Relaxed structures: WMo3N4

In WMo3N4, every W atom was replaced by Ti, V or Ta. Each began in the structure of WMo3N4, and the atoms and the lattice relaxed within its symmetry.

WMo3N4 (P-3m1), relaxed in N12 (VASP):
{"group": "P-3m1", "cell": {"a": 2.826, "c": 11.324}, "sites": [["Mo", "1a", 0, 0, 0], ["Mo", "2c", 0, 0, 0.2485], ["N", "2d", "1/3", "2/3", 0.1283], ["N", "2d", "1/3", "2/3", 0.3714], ["W", "1b", 0, 0, 0.5]]}

WMo3N4 (P-3m1), relaxed in r2SCAN+SOC (our DFT code):
{"group": "P-3m1", "cell": {"a": 2.842, "c": 11.449}, "sites": [["Mo", "1a", 0, 0, 0], ["Mo", "2c", 0, 0, 0.2488], ["N", "2d", "1/3", "2/3", 0.1294], ["N", "2d", "1/3", "2/3", 0.3708], ["W", "1b", 0, 0, 0.5]]}

WMo3N4 (P-3m1), relaxed in HSE12s (our DFT code):
{"group": "P-3m1", "cell": {"a": 2.815, "c": 11.334}, "sites": [["Mo", "1a", 0, 0, 0], ["Mo", "2c", 0, 0, 0.2487], ["N", "2d", "1/3", "2/3", 0.1302], ["N", "2d", "1/3", "2/3", 0.3696], ["W", "1b", 0, 0, 0.5]]}

WMo3N4 (P-3m1), relaxed in HSE06 (our DFT code):
{"group": "P-3m1", "cell": {"a": 2.823, "c": 11.368}, "sites": [["Mo", "1a", 0, 0, 0], ["Mo", "2c", 0, 0, 0.2487], ["N", "2d", "1/3", "2/3", 0.1299], ["N", "2d", "1/3", "2/3", 0.3698], ["W", "1b", 0, 0, 0.5]]}

WMo3N4 (P-3m1), relaxed in optB88-vdW (SIESTA):
{"group": "P-3m1", "cell": {"a": 2.868, "c": 11.504}, "sites": [["Mo", "1a", 0, 0, 0], ["Mo", "2c", 0, 0, 0.2487], ["N", "2d", "1/3", "2/3", 0.1284], ["N", "2d", "1/3", "2/3", 0.3715], ["W", "1b", 0, 0, 0.5]]}

TiMo3N4 (P-3m1), relaxed in r2SCAN (our DFT code):
{"group": "P-3m1", "cell": {"a": 2.85, "c": 11.249}, "sites": [["Mo", "1a", 0, 0, 0], ["Mo", "2c", 0, 0, 0.2534], ["N", "2d", "1/3", "2/3", 0.1316], ["N", "2d", "1/3", "2/3", 0.3759], ["Ti", "1b", 0, 0, 0.5]]}

TiMo3N4 (P-3m1), relaxed in PBEsol (our DFT code):
{"group": "P-3m1", "cell": {"a": 2.832, "c": 11.188}, "sites": [["Mo", "1a", 0, 0, 0], ["Mo", "2c", 0, 0, 0.2529], ["N", "2d", "1/3", "2/3", 0.1304], ["N", "2d", "1/3", "2/3", 0.3748], ["Ti", "1b", 0, 0, 0.5]]}

TiMo3N4 (P-3m1), relaxed in N12 (VASP):
{"group": "P-3m1", "cell": {"a": 2.824, "c": 11.161}, "sites": [["Mo", "1a", 0, 0, 0], ["Mo", "2c", 0, 0, 0.253], ["N", "2d", "1/3", "2/3", 0.1305], ["N", "2d", "1/3", "2/3", 0.3744], ["Ti", "1b", 0, 0, 0.5]]}

TiMo3N4 (P-3m1), relaxed in r2SCAN+SOC (our DFT code):
{"group": "P-3m1", "cell": {"a": 2.85, "c": 11.249}, "sites": [["Mo", "1a", 0, 0, 0], ["Mo", "2c", 0, 0, 0.2534], ["N", "2d", "1/3", "2/3", 0.1316], ["N", "2d", "1/3", "2/3", 0.3759], ["Ti", "1b", 0, 0, 0.5]]}

TiMo3N4 (P-3m1), relaxed in HSE12s (our DFT code):
{"group": "P-3m1", "cell": {"a": 2.819, "c": 11.152}, "sites": [["Mo", "1a", 0, 0, 0], ["Mo", "2c", 0, 0, 0.2532], ["N", "2d", "1/3", "2/3", 0.1324], ["N", "2d", "1/3", "2/3", 0.3753], ["Ti", "1b", 0, 0, 0.5]]}

TiMo3N4 (P-3m1), relaxed in HSE06 (our DFT code):
{"group": "P-3m1", "cell": {"a": 2.826, "c": 11.194}, "sites": [["Mo", "1a", 0, 0, 0], ["Mo", "2c", 0, 0, 0.253], ["N", "2d", "1/3", "2/3", 0.132], ["N", "2d", "1/3", "2/3", 0.3748], ["Ti", "1b", 0, 0, 0.5]]}

VMo3N4 (P-3m1), relaxed in N12 (VASP):
{"group": "P-3m1", "cell": {"a": 2.807, "c": 11.04}, "sites": [["Mo", "1a", 0, 0, 0], ["Mo", "2c", 0, 0, 0.2565], ["N", "2d", "1/3", "2/3", 0.1325], ["N", "2d", "1/3", "2/3", 0.3803], ["V", "1b", 0, 0, 0.5]]}

VMo3N4 (P-3m1), relaxed in LDA (VASP):
{"group": "P-3m1", "cell": {"a": 2.801, "c": 11.005}, "sites": [["Mo", "1a", 0, 0, 0], ["Mo", "2c", 0, 0, 0.2566], ["N", "2d", "1/3", "2/3", 0.1324], ["N", "2d", "1/3", "2/3", 0.3813], ["V", "1b", 0, 0, 0.5]]}

VMo3N4 (P-3m1), relaxed in r2SCAN+SOC (our DFT code):
{"group": "P-3m1", "cell": {"a": 2.831, "c": 11.133}, "sites": [["Mo", "1a", 0, 0, 0], ["Mo", "2c", 0, 0, 0.257], ["N", "2d", "1/3", "2/3", 0.1337], ["N", "2d", "1/3", "2/3", 0.3817], ["V", "1b", 0, 0, 0.5]]}

VMo3N4 (P-3m1), relaxed in HSE12s (our DFT code):
{"group": "P-3m1", "cell": {"a": 2.799, "c": 11.046}, "sites": [["Mo", "1a", 0, 0, 0], ["Mo", "2c", 0, 0, 0.2565], ["N", "2d", "1/3", "2/3", 0.1341], ["N", "2d", "1/3", "2/3", 0.3791], ["V", "1b", 0, 0, 0.5]]}

VMo3N4 (P-3m1), relaxed in HSE06 (our DFT code):
{"group": "P-3m1", "cell": {"a": 2.808, "c": 11.073}, "sites": [["Mo", "1a", 0, 0, 0], ["Mo", "2c", 0, 0, 0.2567], ["N", "2d", "1/3", "2/3", 0.1339], ["N", "2d", "1/3", "2/3", 0.3797], ["V", "1b", 0, 0, 0.5]]}

TaMo3N4 (P-3m1), relaxed in r2SCAN (our DFT code):
{"group": "P-3m1", "cell": {"a": 2.858, "c": 11.501}, "sites": [["Mo", "1a", 0, 0, 0], ["Mo", "2c", 0, 0, 0.247], ["N", "2d", "1/3", "2/3", 0.1287], ["N", "2d", "1/3", "2/3", 0.3674], ["Ta", "1b", 0, 0, 0.5]]}

TaMo3N4 (P-3m1), relaxed in N12 (VASP):
{"group": "P-3m1", "cell": {"a": 2.839, "c": 11.371}, "sites": [["Mo", "1a", 0, 0, 0], ["Mo", "2c", 0, 0, 0.2471], ["N", "2d", "1/3", "2/3", 0.1278], ["N", "2d", "1/3", "2/3", 0.3683], ["Ta", "1b", 0, 0, 0.5]]}

TaMo3N4 (P-3m1), relaxed in LDA (VASP):
{"group": "P-3m1", "cell": {"a": 2.833, "c": 11.347}, "sites": [["Mo", "1a", 0, 0, 0], ["Mo", "2c", 0, 0, 0.2468], ["N", "2d", "1/3", "2/3", 0.1275], ["N", "2d", "1/3", "2/3", 0.3674], ["Ta", "1b", 0, 0, 0.5]]}

TaMo3N4 (P-3m1), relaxed in r2SCAN+SOC (our DFT code):
{"group": "P-3m1", "cell": {"a": 2.858, "c": 11.5}, "sites": [["Mo", "1a", 0, 0, 0], ["Mo", "2c", 0, 0, 0.2471], ["N", "2d", "1/3", "2/3", 0.1287], ["N", "2d", "1/3", "2/3", 0.3675], ["Ta", "1b", 0, 0, 0.5]]}

TaMo3N4 (P-3m1), relaxed in HSE12s (our DFT code):
{"group": "P-3m1", "cell": {"a": 2.831, "c": 11.397}, "sites": [["Mo", "1a", 0, 0, 0], ["Mo", "2c", 0, 0, 0.2466], ["N", "2d", "1/3", "2/3", 0.1293], ["N", "2d", "1/3", "2/3", 0.366], ["Ta", "1b", 0, 0, 0.5]]}

TaMo3N4 (P-3m1), relaxed in HSE06 (our DFT code):
{"group": "P-3m1", "cell": {"a": 2.839, "c": 11.43}, "sites": [["Mo", "1a", 0, 0, 0], ["Mo", "2c", 0, 0, 0.2467], ["N", "2d", "1/3", "2/3", 0.129], ["N", "2d", "1/3", "2/3", 0.3662], ["Ta", "1b", 0, 0, 0.5]]}

TaMo3N4 (P-3m1), relaxed in optB88-vdW (SIESTA):
{"group": "P-3m1", "cell": {"a": 2.882, "c": 11.554}, "sites": [["Mo", "1a", 0, 0, 0], ["Mo", "2c", 0, 0, 0.2471], ["N", "2d", "1/3", "2/3", 0.1278], ["N", "2d", "1/3", "2/3", 0.3687], ["Ta", "1b", 0, 0, 0.5]]}
